Relaxed structures: Sn3Si3C4Ge2

In Sn3Si3C4Ge2, every Si atom was replaced by V, Hf or Pb. Each began in the structure of Sn3Si3C4Ge2, and the atoms and the lattice relaxed within its symmetry.

Sn3Si3C4Ge2 (Pmm2), unstable to distortion according to a learned potential, relaxed in PBEsol (VASP):
{"group": "Pmm2", "cell": {"a": 3.183, "b": 3.241, "c": 18.777}, "sites": [["C", "1a", 0, 0, 0.6696], ["C", "1a", 0, 0, 0.9265], ["C", "1d", 0.5, 0.5, 0.5589], ["C", "1d", 0.5, 0.5, 0.8182], ["Ge", "1a", 0, 0, 0.402], ["Ge", "1d", 0.5, 0.5, 0.1225], ["Si", "1b", 0, 0.5, 0.5029], ["Si", "1c", 0.5, 0, 0.6156], ["Si", "1c", 0.5, 0, 0.8728], ["Sn", "1b", 0, 0.5, 0.0019], ["Sn", "1b", 0, 0.5, 0.744], ["Sn", "1c", 0.5, 0, 0.2652]]}

Sn3Si3C4Ge2 (Pmm2), unstable to distortion according to a learned potential, relaxed in BEEF-vdW (VASP):
{"group": "Pmm2", "cell": {"a": 3.22, "b": 3.287, "c": 19.11}, "sites": [["C", "1a", 0, 0, 0.6696], ["C", "1a", 0, 0, 0.9234], ["C", "1d", 0.5, 0.5, 0.5612], ["C", "1d", 0.5, 0.5, 0.8174], ["Ge", "1a", 0, 0, 0.4065], ["Ge", "1d", 0.5, 0.5, 0.1184], ["Si", "1b", 0, 0.5, 0.5059], ["Si", "1c", 0.5, 0, 0.6168], ["Si", "1c", 0.5, 0, 0.8709], ["Sn", "1b", 0, 0.5, 0.7436], ["Sn", "1b", 0, 0.5, 0.9987], ["Sn", "1c", 0.5, 0, 0.2678]]}

Sn3V3C4Ge2 (Pmm2), unstable to distortion according to a learned potential, relaxed in PBEsol (VASP):
{"group": "Pmm2", "cell": {"a": 3.255, "b": 3.334, "c": 18.461}, "sites": [["C", "1a", 0, 0, 0.6671], ["C", "1a", 0, 0, 0.9283], ["C", "1d", 0.5, 0.5, 0.5547], ["C", "1d", 0.5, 0.5, 0.8169], ["Ge", "1a", 0, 0, 0.399], ["Ge", "1d", 0.5, 0.5, 0.1363], ["Sn", "1b", 0, 0.5, 0.006], ["Sn", "1b", 0, 0.5, 0.7402], ["Sn", "1c", 0.5, 0, 0.2715], ["V", "1b", 0, 0.5, 0.501], ["V", "1c", 0.5, 0, 0.6066], ["V", "1c", 0.5, 0, 0.8726]]}

Sn3V3C4Ge2 (Pmm2), unstable to distortion according to a learned potential, relaxed in BEEF-vdW (VASP):
{"group": "Pmm2", "cell": {"a": 3.33, "b": 3.399, "c": 18.743}, "sites": [["C", "1a", 0, 0, 0.667], ["C", "1a", 0, 0, 0.9251], ["C", "1d", 0.5, 0.5, 0.5562], ["C", "1d", 0.5, 0.5, 0.816], ["Ge", "1a", 0, 0, 0.4024], ["Ge", "1d", 0.5, 0.5, 0.1342], ["Sn", "1b", 0, 0.5, 0.0032], ["Sn", "1b", 0, 0.5, 0.7399], ["Sn", "1c", 0.5, 0, 0.2734], ["V", "1b", 0, 0.5, 0.5039], ["V", "1c", 0.5, 0, 0.6074], ["V", "1c", 0.5, 0, 0.8713]]}

Sn3Hf3C4Ge2 (Pmm2), unstable to distortion according to a learned potential, relaxed in PBEsol (VASP):
{"group": "Pmm2", "cell": {"a": 3.603, "b": 3.788, "c": 16.861}, "sites": [["C", "1a", 0, 0, 0.0413], ["C", "1a", 0, 0, 0.3261], ["C", "1d", 0.5, 0.5, 0.1774], ["C", "1d", 0.5, 0.5, 0.4624], ["Ge", "1a", 0, 0, 0.6447], ["Ge", "1d", 0.5, 0.5, 0.8602], ["Hf", "1b", 0, 0.5, 0.1072], ["Hf", "1b", 0, 0.5, 0.3939], ["Hf", "1c", 0.5, 0, 0.5187], ["Sn", "1b", 0, 0.5, 0.7481], ["Sn", "1c", 0.5, 0, 0.2509], ["Sn", "1c", 0.5, 0, 0.9691]]}

Sn3Hf3C4Ge2 (Pmm2), unstable to distortion according to a learned potential, relaxed in BEEF-vdW (VASP):
{"group": "Pmm2", "cell": {"a": 3.659, "b": 3.835, "c": 17.176}, "sites": [["C", "1a", 0, 0, 0.0432], ["C", "1a", 0, 0, 0.3267], ["C", "1d", 0.5, 0.5, 0.177], ["C", "1d", 0.5, 0.5, 0.4614], ["Ge", "1a", 0, 0, 0.6431], ["Ge", "1d", 0.5, 0.5, 0.8604], ["Hf", "1b", 0, 0.5, 0.1083], ["Hf", "1b", 0, 0.5, 0.3939], ["Hf", "1c", 0.5, 0, 0.517], ["Sn", "1b", 0, 0.5, 0.7474], ["Sn", "1c", 0.5, 0, 0.2514], ["Sn", "1c", 0.5, 0, 0.9704]]}

Sn3Pb3C4Ge2 (Pmm2), relaxed in BEEF-vdW (VASP):
{"group": "Pmm2", "cell": {"a": 3.906, "b": 3.974, "c": 17.383}, "sites": [["C", "1a", 0, 0, 0.0255], ["C", "1a", 0, 0, 0.3136], ["C", "1d", 0.5, 0.5, 0.1804], ["C", "1d", 0.5, 0.5, 0.4681], ["Ge", "1a", 0, 0, 0.6579], ["Ge", "1d", 0.5, 0.5, 0.8566], ["Pb", "1b", 0, 0.5, 0.1037], ["Pb", "1b", 0, 0.5, 0.39], ["Pb", "1c", 0.5, 0, 0.5433], ["Sn", "1b", 0, 0.5, 0.7568], ["Sn", "1c", 0.5, 0, 0.2467], ["Sn", "1c", 0.5, 0, 0.9575]]}

Sn3V3C4Ge2 (Pmm2), held on the lattice of Sn3Si3C4Ge2, relaxed in r2SCAN (VASP):
{"group": "Pmm2", "cell": {"a": 3.19, "b": 3.272, "c": 18.84}, "sites": [["C", "1a", 0, 0, 0.669], ["C", "1a", 0, 0, 0.9307], ["C", "1d", 0.5, 0.5, 0.5542], ["C", "1d", 0.5, 0.5, 0.8171], ["Ge", "1a", 0, 0, 0.3969], ["Ge", "1d", 0.5, 0.5, 0.1328], ["Sn", "1b", 0, 0.5, 0.0078], ["Sn", "1b", 0, 0.5, 0.741], ["Sn", "1c", 0.5, 0, 0.2711], ["V", "1b", 0, 0.5, 0.4985], ["V", "1c", 0.5, 0, 0.6074], ["V", "1c", 0.5, 0, 0.8735]]}

Sn3V3C4Ge2 (Pmm2), held on the lattice of Sn3Si3C4Ge2, relaxed in PBEsol (VASP):
{"group": "Pmm2", "cell": {"a": 3.183, "b": 3.241, "c": 18.776}, "sites": [["C", "1a", 0, 0, 0.6678], ["C", "1a", 0, 0, 0.9303], ["C", "1d", 0.5, 0.5, 0.5534], ["C", "1d", 0.5, 0.5, 0.817], ["Ge", "1a", 0, 0, 0.396], ["Ge", "1d", 0.5, 0.5, 0.1367], ["Sn", "1b", 0, 0.5, 0.0084], ["Sn", "1b", 0, 0.5, 0.7408], ["Sn", "1c", 0.5, 0, 0.2704], ["V", "1b", 0, 0.5, 0.4983], ["V", "1c", 0.5, 0, 0.6072], ["V", "1c", 0.5, 0, 0.8737]]}

Sn3V3C4Ge2 (Pmm2), held on the lattice of Sn3Si3C4Ge2, relaxed in BEEF-vdW (VASP):
{"group": "Pmm2", "cell": {"a": 3.221, "b": 3.288, "c": 19.112}, "sites": [["C", "1a", 0, 0, 0.6682], ["C", "1a", 0, 0, 0.9285], ["C", "1d", 0.5, 0.5, 0.5548], ["C", "1d", 0.5, 0.5, 0.8165], ["Ge", "1a", 0, 0, 0.3983], ["Ge", "1d", 0.5, 0.5, 0.1348], ["Sn", "1b", 0, 0.5, 0.0065], ["Sn", "1b", 0, 0.5, 0.7406], ["Sn", "1c", 0.5, 0, 0.2714], ["V", "1b", 0, 0.5, 0.5], ["V", "1c", 0.5, 0, 0.6078], ["V", "1c", 0.5, 0, 0.8726]]}
